Relaxed structures: Cu2GeS3

Biaxial strain was applied to Cu2GeS3 in the (100) plane. Positive strain is tensile. The atoms and the rest of the lattice relaxed, so that the only stress is the imposed one.

Cu2GeS3 (Cc), -1% biaxial strain in the (100) plane, relaxed in HSE06 (VASP):
{"group": "Cc", "cell": {"a": 6.481, "b": 11.212, "c": 6.371, "beta": 108.31}, "sites": [["Cu", "4a", 0.4928, 0.2475, 0.9993], ["Cu", "4a", 0.4992, 0.4136, 0.499], ["Ge", "4a", 0.477, 0.0864, 0.4792], ["S", "4a", 0.1172, 0.4207, 0.3613], ["S", "4a", 0.119, 0.2565, 0.8764], ["S", "4a", 0.1223, 0.0842, 0.3799]]}

Cu2GeS3 (Cc), -1% biaxial strain in the (100) plane, relaxed in PBEsol (VASP):
{"group": "Cc", "cell": {"a": 6.416, "b": 11.019, "c": 6.352, "beta": 108.88}, "sites": [["Cu", "4a", 0.4924, 0.247, 0.9995], ["Cu", "4a", 0.4978, 0.4161, 0.499], ["Ge", "4a", 0.4788, 0.0881, 0.4808], ["S", "4a", 0.1136, 0.0853, 0.3743], ["S", "4a", 0.1212, 0.2504, 0.8723], ["S", "4a", 0.1237, 0.4166, 0.3693]]}

Cu2GeS3 (Cc), -1% biaxial strain in the (100) plane, relaxed in r2SCAN (VASP):
{"group": "Cc", "cell": {"a": 6.451, "b": 11.098, "c": 6.377, "beta": 108.75}, "sites": [["Cu", "4a", 0.4933, 0.2477, 0], ["Cu", "4a", 0.4966, 0.4157, 0.498], ["Ge", "4a", 0.4786, 0.0876, 0.4805], ["S", "4a", 0.1174, 0.0849, 0.3756], ["S", "4a", 0.1206, 0.2525, 0.8743], ["S", "4a", 0.121, 0.4178, 0.3668]]}

Cu2GeS3 (Cc), -2% biaxial strain in the (100) plane, relaxed in HSE06 (VASP):
{"group": "Cc", "cell": {"a": 6.514, "b": 11.099, "c": 6.307, "beta": 108.01}, "sites": [["Cu", "4a", 0.4899, 0.2478, 0.9982], ["Cu", "4a", 0.4963, 0.4143, 0.4974], ["Ge", "4a", 0.477, 0.0868, 0.4799], ["S", "4a", 0.1187, 0.4204, 0.363], ["S", "4a", 0.1206, 0.2558, 0.8764], ["S", "4a", 0.125, 0.0845, 0.3804]]}

Cu2GeS3 (Cc), -2% biaxial strain in the (100) plane, relaxed in PBEsol (VASP):
{"group": "Cc", "cell": {"a": 6.451, "b": 10.908, "c": 6.288, "beta": 108.56}, "sites": [["Cu", "4a", 0.4896, 0.2469, 0.9987], ["Cu", "4a", 0.4951, 0.4166, 0.4976], ["Ge", "4a", 0.4784, 0.0884, 0.4812], ["S", "4a", 0.1163, 0.0857, 0.3749], ["S", "4a", 0.1229, 0.25, 0.8726], ["S", "4a", 0.1254, 0.4166, 0.3703]]}

Cu2GeS3 (Cc), -2% biaxial strain in the (100) plane, relaxed in r2SCAN (VASP):
{"group": "Cc", "cell": {"a": 6.485, "b": 10.986, "c": 6.312, "beta": 108.46}, "sites": [["Cu", "4a", 0.4903, 0.2483, 0.9989], ["Cu", "4a", 0.494, 0.4157, 0.4964], ["Ge", "4a", 0.4784, 0.0877, 0.4813], ["S", "4a", 0.12, 0.0848, 0.376], ["S", "4a", 0.1222, 0.2523, 0.8744], ["S", "4a", 0.1227, 0.4174, 0.3683]]}

Cu2GeS3 (Cc), -3% biaxial strain in the (100) plane, relaxed in HSE06 (VASP):
{"group": "Cc", "cell": {"a": 6.549, "b": 10.986, "c": 6.242, "beta": 107.75}, "sites": [["Cu", "4a", 0.4867, 0.2483, 0.9969], ["Cu", "4a", 0.4929, 0.4151, 0.4958], ["Ge", "4a", 0.4773, 0.0872, 0.4806], ["S", "4a", 0.1205, 0.42, 0.3647], ["S", "4a", 0.122, 0.2549, 0.8763], ["S", "4a", 0.1281, 0.0848, 0.3809]]}

Cu2GeS3 (Cc), -3% biaxial strain in the (100) plane, relaxed in PBEsol (VASP):
{"group": "Cc", "cell": {"a": 6.49, "b": 10.797, "c": 6.224, "beta": 108.24}, "sites": [["Cu", "4a", 0.4863, 0.2469, 0.9975], ["Cu", "4a", 0.4921, 0.4172, 0.4962], ["Ge", "4a", 0.4783, 0.0887, 0.4817], ["S", "4a", 0.1193, 0.0862, 0.3755], ["S", "4a", 0.1245, 0.2494, 0.8727], ["S", "4a", 0.1272, 0.4166, 0.3715]]}

Cu2GeS3 (Cc), -3% biaxial strain in the (100) plane, relaxed in r2SCAN (VASP):
{"group": "Cc", "cell": {"a": 6.521, "b": 10.874, "c": 6.248, "beta": 108.17}, "sites": [["Cu", "4a", 0.4872, 0.2483, 0.9975], ["Cu", "4a", 0.4912, 0.416, 0.4954], ["Ge", "4a", 0.4782, 0.088, 0.4816], ["S", "4a", 0.1228, 0.0851, 0.3769], ["S", "4a", 0.1237, 0.2518, 0.8744], ["S", "4a", 0.1245, 0.4173, 0.3695]]}

Cu2GeS3 (Cc), -3% biaxial strain in the (100) plane, other dimensions held, relaxed in HSE06 (VASP):
{"group": "Cc", "cell": {"a": 6.436, "b": 10.986, "c": 6.242, "beta": 108.03}, "sites": [["Cu", "4a", 0.491, 0.2468, 0.9981], ["Cu", "4a", 0.4946, 0.4143, 0.4976], ["Ge", "4a", 0.4771, 0.0872, 0.4796], ["S", "4a", 0.1199, 0.4203, 0.3634], ["S", "4a", 0.1219, 0.2546, 0.8763], ["S", "4a", 0.123, 0.0846, 0.3802]]}

Cu2GeS3 (Cc), -3% biaxial strain in the (100) plane, other dimensions held, relaxed in PBEsol (VASP):
{"group": "Cc", "cell": {"a": 6.364, "b": 10.797, "c": 6.224, "beta": 108.66}, "sites": [["Cu", "4a", 0.4905, 0.2455, 0.9986], ["Cu", "4a", 0.4952, 0.4166, 0.4987], ["Ge", "4a", 0.4781, 0.0886, 0.4805], ["S", "4a", 0.1146, 0.0861, 0.3754], ["S", "4a", 0.1234, 0.2493, 0.8725], ["S", "4a", 0.1259, 0.4172, 0.3695]]}

Cu2GeS3 (Cc), -3% biaxial strain in the (100) plane, other dimensions held, relaxed in r2SCAN (VASP):
{"group": "Cc", "cell": {"a": 6.4, "b": 10.874, "c": 6.248, "beta": 108.48}, "sites": [["Cu", "4a", 0.4907, 0.247, 0.9985], ["Cu", "4a", 0.494, 0.4157, 0.4975], ["Ge", "4a", 0.4784, 0.0878, 0.4809], ["S", "4a", 0.1184, 0.0851, 0.3763], ["S", "4a", 0.1226, 0.2516, 0.8739], ["S", "4a", 0.1235, 0.4176, 0.3681]]}
